Computed properties of VNiGa2 (P4/mmm)

The starting structure is a calculated one from the Alexandria database (agm001134867).

How was it computed?
We optimised the atoms and lattice with plane-wave r2SCAN in our DFT code, keeping the symmetry. For comparison we relaxed it with the hybrid HSE06 (our DFT code).

Computing times, on virtual CPUs of a shared Intel Xeon server
Method | k-points | One run
r2SCAN (our DFT code) | 13×13×5 | 46 s on 1 CPU
r2SCAN (VASP) | 13×13×5 | not given
r2SCAN (our DFT code, second run) | 13×13×5 | 24 s on 1 CPU
r2SCAN-L (VASP) | 13×13×5 | not given
HSE06 (our DFT code) | 11×11×4 | 74 s on 2 CPUs
One run is the wall time to compute the 4-atom cell from scratch, at fixed geometry with those k-points, plus any analysis of its bands, orbitals and charges, which differs between methods.

The properties listed below are for a state with no moment on Ni. The plasma energy is the unscreened one, from the bands' slopes on the Fermi surface, which was sampled on a fine grid of its own, and not on the k-mesh. It is not the plasmon's energy, which is shifted by transitions between bands. Among metals that have been measured, Drude fits to optical data mostly come within 10% of such values for simple and noble metals. They are up to about 40% lower for transition metals and their compounds, and lower still for strongly correlated ones. The mean over directions is a root mean square. The product ρλ of resistivity and mean free path follows from the Fermi surface alone, which was sampled on a fine grid of its own, and not on the k-mesh. It assumes one mean free path λ for all electrons, and gives neither ρ nor λ by itself. The smaller it is, the less resistivity a thin film's or wire's surfaces add. As a guide to real films it is rough: among metals that have been measured, fits to resistivity against thickness match it for some, and are larger for most, at times tenfold. The mean over directions is a harmonic one. HSE06 tends to make a metal's bands too wide and its moments too large, so a GGA is often nearer to measurement.

Where are the atoms?
The crystal is tetragonal (P4/mmm). Its primitive cell in fractional coordinates:
a, b, c = 2.719, 2.719, 6.939 Å; α, β, γ = 90°, 90°, 90°
V 0 0 0
Ni 0 0 0.5
Ga 0.5 0.5 0.2722
Ga 0.5 0.5 0.7278

What does the calculation predict?
Method | Formation energy (eV/atom) | Volume per atom (Å³) | Drude plasma energy (mean over directions), in eV | Resistivity times mean free path, ρλ (mean over directions), in 10⁻¹⁶ Ω m²
r2SCAN | −0.314 | 12.82 | 4.21 | 12.1
HSE06 | −0.382 | 12.83 | n/a | n/a

It has no band gap in r2SCAN, and the states at the Fermi level are mainly V d and Ni d. It has none in HSE06 either.

What is known of its stability?
At 0 K, PBEsol in our DFT code finds no imaginary vibration in a supercell of 200 atoms.